Relaxed structures: GaAlN2

In GaAlN2, one N atom in 16 (next to 1 Al and 3 Ga) was replaced by C, O or S. All runs used one cell of 32 atoms, in which the atoms and the lattice relaxed.

GaAlN2 (R3m), relaxed in r2SCAN (our DFT code):
{"group": "R3m", "cell": {"a": 3.135, "c": 30.732}, "sites": [["Al", "3a", 0, 0, 0.2509], ["Al", "3a", 0, 0, 0.9991], ["Ga", "3a", 0, 0, 0.5009], ["Ga", "3a", 0, 0, 0.7491], ["N", "3a", 0, 0, 0.1896], ["N", "3a", 0, 0, 0.4376], ["N", "3a", 0, 0, 0.6854], ["N", "3a", 0, 0, 0.9375]]}

GaAlN2 (R3m), relaxed in r2SCAN+rVV10 (our DFT code):
{"group": "R3m", "cell": {"a": 3.131, "c": 30.691}, "sites": [["Al", "3a", 0, 0, 0.2509], ["Al", "3a", 0, 0, 0.9992], ["Ga", "3a", 0, 0, 0.5008], ["Ga", "3a", 0, 0, 0.7491], ["N", "3a", 0, 0, 0.1896], ["N", "3a", 0, 0, 0.4376], ["N", "3a", 0, 0, 0.6854], ["N", "3a", 0, 0, 0.9375]]}

C substituting for N (next to 1 Al and 3 Ga) in GaAlN2 (R3m), 1 in 16, relaxed in r2SCAN (our DFT code):
{"group": "R3m", "cell": {"a": 6.272, "c": 30.968}, "sites": [["Al", "3a", 0, 0, 0.0009], ["Al", "3a", 0, 0, 0.7472], ["Al", "9b", 0.001, 0.5005, 0.0006], ["Al", "9b", 0.1668, 0.3337, 0.0822], ["C", "3a", 0, 0, 0.8098], ["Ga", "3a", 0, 0, 0.2518], ["Ga", "3a", 0, 0, 0.4994], ["Ga", "9b", 0, 0.5, 0.2512], ["Ga", "9b", 0.1667, 0.3334, 0.8336], ["N", "3a", 0, 0, 0.0625], ["N", "3a", 0, 0, 0.3145], ["N", "3a", 0, 0, 0.5623], ["N", "9b", 0, 0.5, 0.8104], ["N", "9b", 0.0027, 0.5013, 0.0616], ["N", "9b", 0.1667, 0.3333, 0.6478], ["N", "9b", 0.1678, 0.3356, 0.8964]]}

C substituting for N (next to 1 Al and 3 Ga) in GaAlN2 (R3m), 1 in 16, relaxed in PBEsol (our DFT code):
{"group": "R3m", "cell": {"a": 6.277, "c": 30.992}, "sites": [["Al", "3a", 0, 0, 0.0009], ["Al", "3a", 0, 0, 0.7473], ["Al", "9b", 0.001, 0.5005, 0.0006], ["Al", "9b", 0.1669, 0.3337, 0.0822], ["C", "3a", 0, 0, 0.8099], ["Ga", "3a", 0, 0, 0.2518], ["Ga", "3a", 0, 0, 0.4995], ["Ga", "9b", 0, 0.5, 0.2512], ["Ga", "9b", 0.0002, 0.5001, 0.5003], ["N", "3a", 0, 0, 0.0625], ["N", "3a", 0, 0, 0.3144], ["N", "3a", 0, 0, 0.5623], ["N", "9b", 0.0001, 0.5, 0.8105], ["N", "9b", 0.0028, 0.5014, 0.0616], ["N", "9b", 0.1667, 0.3334, 0.6477], ["N", "9b", 0.1678, 0.3355, 0.8964]]}

C substituting for N (next to 1 Al and 3 Ga) in GaAlN2 (R3m), 1 in 16, relaxed in mBEEF (VASP):
{"group": "R3m", "cell": {"a": 6.26, "c": 30.877}, "sites": [["Al", "3a", 0, 0, 0.001], ["Al", "3a", 0, 0, 0.7472], ["Al", "9b", 0.0011, 0.5006, 0.0007], ["Al", "9b", 0.1668, 0.3336, 0.0821], ["C", "3a", 0, 0, 0.8098], ["Ga", "3a", 0, 0, 0.2517], ["Ga", "3a", 0, 0, 0.499], ["Ga", "9b", 0.0001, 0.5001, 0.2513], ["Ga", "9b", 0.0003, 0.5001, 0.5001], ["N", "3a", 0, 0, 0.0625], ["N", "3a", 0, 0, 0.3146], ["N", "3a", 0, 0, 0.5623], ["N", "9b", 0.0005, 0.5002, 0.8104], ["N", "9b", 0.0028, 0.5014, 0.0616], ["N", "9b", 0.1667, 0.3334, 0.648], ["N", "9b", 0.1676, 0.3353, 0.8964]]}

C substituting for N (next to 1 Al and 3 Ga) in GaAlN2 (R3m), 1 in 16, relaxed in r2SCAN+rVV10 (our DFT code):
{"group": "R3m", "cell": {"a": 6.264, "c": 30.929}, "sites": [["Al", "3a", 0, 0, 0.0009], ["Al", "3a", 0, 0, 0.7472], ["Al", "9b", 0.001, 0.5005, 0.0006], ["Al", "9b", 0.1668, 0.3337, 0.0822], ["C", "3a", 0, 0, 0.8098], ["Ga", "3a", 0, 0, 0.2518], ["Ga", "3a", 0, 0, 0.4995], ["Ga", "9b", 0, 0.5, 0.2512], ["Ga", "9b", 0.1667, 0.3335, 0.8336], ["N", "3a", 0, 0, 0.0625], ["N", "3a", 0, 0, 0.3145], ["N", "3a", 0, 0, 0.5623], ["N", "9b", 0, 0.5, 0.8105], ["N", "9b", 0.0027, 0.5014, 0.0616], ["N", "9b", 0.1667, 0.3334, 0.6478], ["N", "9b", 0.1678, 0.3356, 0.8964]]}

C substituting for N (next to 1 Al and 3 Ga) in GaAlN2 (R3m), 1 in 16, relaxed in HSE06 (our DFT code):
{"group": "R3m", "cell": {"a": 6.27, "c": 30.959}, "sites": [["Al", "3a", 0, 0, 0.001], ["Al", "3a", 0, 0, 0.7471], ["Al", "9b", 0.0011, 0.5005, 0.0007], ["Al", "9b", 0.1668, 0.3337, 0.0822], ["C", "3a", 0, 0, 0.8096], ["Ga", "3a", 0, 0, 0.2518], ["Ga", "3a", 0, 0, 0.4994], ["Ga", "9b", 0, 0.5, 0.2512], ["Ga", "9b", 0.1671, 0.3343, 0.8336], ["N", "3a", 0, 0, 0.0625], ["N", "3a", 0, 0, 0.3145], ["N", "3a", 0, 0, 0.5623], ["N", "9b", 0.0028, 0.5014, 0.0616], ["N", "9b", 0.1667, 0.3334, 0.6478], ["N", "9b", 0.1668, 0.3336, 0.1438], ["N", "9b", 0.1677, 0.3355, 0.8964]]}

C substituting for N (next to 1 Al and 3 Ga) in GaAlN2 (R3m), 1 in 16, relaxed in LDA (CP2K):
{"group": "R3m", "cell": {"a": 6.232, "c": 30.773}, "sites": [["Al", "3a", 0, 0, 0.0011], ["Al", "3a", 0, 0, 0.7473], ["Al", "9b", 0.001, 0.5005, 0.0008], ["Al", "9b", 0.1669, 0.3337, 0.0821], ["C", "3a", 0, 0, 0.8096], ["Ga", "3a", 0, 0, 0.252], ["Ga", "3a", 0, 0, 0.4993], ["Ga", "9b", 0, 0.5, 0.2513], ["Ga", "9b", 0.0005, 0.5003, 0.5001], ["N", "3a", 0, 0, 0.0625], ["N", "3a", 0, 0, 0.3147], ["N", "3a", 0, 0, 0.5623], ["N", "9b", 0, 0.5, 0.3147], ["N", "9b", 0.0001, 0.5001, 0.8102], ["N", "9b", 0.0026, 0.5013, 0.0616], ["N", "9b", 0.1677, 0.3355, 0.8963]]}

O substituting for N (next to 1 Al and 3 Ga) in GaAlN2 (R3m), 1 in 16, relaxed in r2SCAN (our DFT code):
{"group": "R3m", "cell": {"a": 6.288, "c": 30.838}, "sites": [["Al", "3a", 0, 0, 0.0008], ["Al", "3a", 0, 0, 0.7473], ["Al", "9b", 0.0007, 0.5004, 0.7489], ["Al", "9b", 0.1667, 0.3334, 0.3341], ["Ga", "3a", 0, 0, 0.2517], ["Ga", "3a", 0, 0, 0.4997], ["Ga", "9b", 0.0007, 0.5004, 0.2511], ["Ga", "9b", 0.1709, 0.3417, 0.8333], ["N", "3a", 0, 0, 0.0624], ["N", "3a", 0, 0, 0.3152], ["N", "3a", 0, 0, 0.5626], ["N", "9b", 0.0003, 0.5002, 0.5625], ["N", "9b", 0.1667, 0.3334, 0.6481], ["N", "9b", 0.1667, 0.3334, 0.3959], ["N", "9b", 0.1669, 0.3337, 0.1436], ["O", "3a", 0, 0, 0.8078]]}

O substituting for N (next to 1 Al and 3 Ga) in GaAlN2 (R3m), 1 in 16, relaxed in PBEsol (our DFT code):
{"group": "R3m", "cell": {"a": 6.293, "c": 30.836}, "sites": [["Al", "3a", 0, 0, 0.0008], ["Al", "3a", 0, 0, 0.7474], ["Al", "9b", 0.0009, 0.5004, 0.7488], ["Al", "9b", 0.1667, 0.3334, 0.3341], ["Ga", "3a", 0, 0, 0.2516], ["Ga", "3a", 0, 0, 0.4997], ["Ga", "9b", 0.0009, 0.5005, 0.2511], ["Ga", "9b", 0.1712, 0.3424, 0.8333], ["N", "3a", 0, 0, 0.0625], ["N", "3a", 0, 0, 0.315], ["N", "3a", 0, 0, 0.5626], ["N", "9b", 0.0005, 0.5003, 0.5625], ["N", "9b", 0.1667, 0.3334, 0.648], ["N", "9b", 0.1667, 0.3335, 0.396], ["N", "9b", 0.167, 0.3339, 0.1437], ["O", "3a", 0, 0, 0.8083]]}

O substituting for N (next to 1 Al and 3 Ga) in GaAlN2 (R3m), 1 in 16, relaxed in r2SCAN+rVV10 (our DFT code):
{"group": "R3m", "cell": {"a": 6.279, "c": 30.795}, "sites": [["Al", "3a", 0, 0, 0.0007], ["Al", "3a", 0, 0, 0.7474], ["Al", "9b", 0.0007, 0.5004, 0.7489], ["Al", "9b", 0.1667, 0.3334, 0.3341], ["Ga", "3a", 0, 0, 0.2516], ["Ga", "3a", 0, 0, 0.4997], ["Ga", "9b", 0.0007, 0.5004, 0.2511], ["Ga", "9b", 0.1708, 0.3415, 0.8333], ["N", "3a", 0, 0, 0.0624], ["N", "3a", 0, 0, 0.3152], ["N", "3a", 0, 0, 0.5626], ["N", "9b", 0.0003, 0.5002, 0.5625], ["N", "9b", 0.1667, 0.3334, 0.396], ["N", "9b", 0.1667, 0.3334, 0.6481], ["N", "9b", 0.1668, 0.3337, 0.1436], ["O", "3a", 0, 0, 0.8078]]}

O substituting for N (next to 1 Al and 3 Ga) in GaAlN2 (R3m), 1 in 16, relaxed in LDA (CP2K):
{"group": "R3m", "cell": {"a": 6.247, "c": 30.633}, "sites": [["Al", "3a", 0, 0, 0.0009], ["Al", "3a", 0, 0, 0.7471], ["Al", "9b", 0.0007, 0.5004, 0.7487], ["Al", "9b", 0.1667, 0.3334, 0.3343], ["Ga", "3a", 0, 0, 0.2518], ["Ga", "3a", 0, 0, 0.4995], ["Ga", "9b", 0.0008, 0.5004, 0.2513], ["Ga", "9b", 0.1708, 0.3415, 0.8331], ["N", "3a", 0, 0, 0.0625], ["N", "3a", 0, 0, 0.3154], ["N", "3a", 0, 0, 0.5625], ["N", "9b", 0.0001, 0.5, 0.0626], ["N", "9b", 0.0003, 0.5001, 0.5625], ["N", "9b", 0.1667, 0.3335, 0.6483], ["N", "9b", 0.1669, 0.3337, 0.1434], ["O", "3a", 0, 0, 0.8076]]}

S substituting for N (next to 1 Al and 3 Ga) in GaAlN2 (R3m), 1 in 16, relaxed in r2SCAN (our DFT code):
{"group": "R3m", "cell": {"a": 6.349, "c": 31.254}, "sites": [["Al", "3a", 0, 0, 0.0006], ["Al", "3a", 0, 0, 0.7403], ["Al", "9b", 0.0016, 0.5008, 0.9998], ["Al", "9b", 0.1673, 0.3346, 0.0816], ["Ga", "3a", 0, 0, 0.2526], ["Ga", "3a", 0, 0, 0.4985], ["Ga", "9b", 0.0005, 0.5002, 0.2515], ["Ga", "9b", 0.1928, 0.3857, 0.8368], ["N", "3a", 0, 0, 0.0621], ["N", "3a", 0, 0, 0.3149], ["N", "3a", 0, 0, 0.562], ["N", "9b", 0.0009, 0.5005, 0.3147], ["N", "9b", 0.0023, 0.5011, 0.0606], ["N", "9b", 0.167, 0.334, 0.8983], ["N", "9b", 0.1705, 0.3411, 0.1422], ["S", "3a", 0, 0, 0.8122]]}

S substituting for N (next to 1 Al and 3 Ga) in GaAlN2 (R3m), 1 in 16, relaxed in PBEsol (our DFT code):
{"group": "R3m", "cell": {"a": 6.355, "c": 31.253}, "sites": [["Al", "3a", 0, 0, 0.2606], ["Al", "3a", 0, 0, 0.9994], ["Al", "9b", 0.0014, 0.5007, 0.2516], ["Al", "9b", 0.1674, 0.3348, 0.3336], ["Ga", "3a", 0, 0, 0.5012], ["Ga", "3a", 0, 0, 0.7473], ["Ga", "9b", 0.0485, 0.5243, 0.4966], ["Ga", "9b", 0.1669, 0.3338, 0.0818], ["N", "3a", 0, 0, 0.4379], ["N", "3a", 0, 0, 0.6852], ["N", "3a", 0, 0, 0.9377], ["N", "9b", 0.0011, 0.5006, 0.4353], ["N", "9b", 0.0063, 0.5031, 0.1906], ["N", "9b", 0.167, 0.334, 0.0187], ["N", "9b", 0.1683, 0.3366, 0.2726], ["S", "3a", 0, 0, 0.1885]]}

S substituting for N (next to 1 Al and 3 Ga) in GaAlN2 (R3m), 1 in 16, relaxed in mBEEF (VASP):
{"group": "R3m", "cell": {"a": 6.332, "c": 31.195}, "sites": [["Al", "3a", 0, 0, 0.0008], ["Al", "3a", 0, 0, 0.7402], ["Al", "9b", 0.002, 0.501, 0.9998], ["Al", "9b", 0.1674, 0.3348, 0.0814], ["Ga", "3a", 0, 0, 0.2523], ["Ga", "3a", 0, 0, 0.4987], ["Ga", "9b", 0.1668, 0.3336, 0.5854], ["Ga", "9b", 0.1938, 0.3877, 0.8366], ["N", "3a", 0, 0, 0.0621], ["N", "3a", 0, 0, 0.3148], ["N", "3a", 0, 0, 0.5625], ["N", "9b", 0.0006, 0.5003, 0.3151], ["N", "9b", 0.0025, 0.5012, 0.0605], ["N", "9b", 0.1668, 0.3335, 0.8982], ["N", "9b", 0.1709, 0.3419, 0.1419], ["S", "3a", 0, 0, 0.8119]]}

S substituting for N (next to 1 Al and 3 Ga) in GaAlN2 (R3m), 1 in 16, relaxed in r2SCAN+rVV10 (our DFT code):
{"group": "R3m", "cell": {"a": 6.34, "c": 31.213}, "sites": [["Al", "3a", 0, 0, 0.0005], ["Al", "3a", 0, 0, 0.7404], ["Al", "9b", 0.0016, 0.5008, 0.9998], ["Al", "9b", 0.1673, 0.3347, 0.0816], ["Ga", "3a", 0, 0, 0.2526], ["Ga", "3a", 0, 0, 0.4985], ["Ga", "9b", 0.0004, 0.5002, 0.2515], ["Ga", "9b", 0.1931, 0.3862, 0.8369], ["N", "3a", 0, 0, 0.0621], ["N", "3a", 0, 0, 0.3149], ["N", "3a", 0, 0, 0.562], ["N", "9b", 0.0009, 0.5005, 0.3147], ["N", "9b", 0.0023, 0.5012, 0.0606], ["N", "9b", 0.1669, 0.3338, 0.8984], ["N", "9b", 0.1707, 0.3414, 0.1422], ["S", "3a", 0, 0, 0.8123]]}

S substituting for N (next to 1 Al and 3 Ga) in GaAlN2 (R3m), 1 in 16, relaxed in LDA (CP2K):
{"group": "R3m", "cell": {"a": 6.309, "c": 31.057}, "sites": [["Al", "3a", 0, 0, 0.0007], ["Al", "3a", 0, 0, 0.7394], ["Al", "9b", 0.0013, 0.5006, 0], ["Al", "9b", 0.1673, 0.3347, 0.0816], ["Ga", "3a", 0, 0, 0.253], ["Ga", "3a", 0, 0, 0.4986], ["Ga", "9b", 0.0007, 0.5003, 0.2517], ["Ga", "9b", 0.1909, 0.3818, 0.8366], ["N", "3a", 0, 0, 0.0622], ["N", "3a", 0, 0, 0.3152], ["N", "3a", 0, 0, 0.5621], ["N", "9b", 0.0008, 0.5004, 0.3149], ["N", "9b", 0.0028, 0.5014, 0.0607], ["N", "9b", 0.1673, 0.3347, 0.8981], ["N", "9b", 0.1699, 0.3398, 0.1423], ["S", "3a", 0, 0, 0.8113]]}
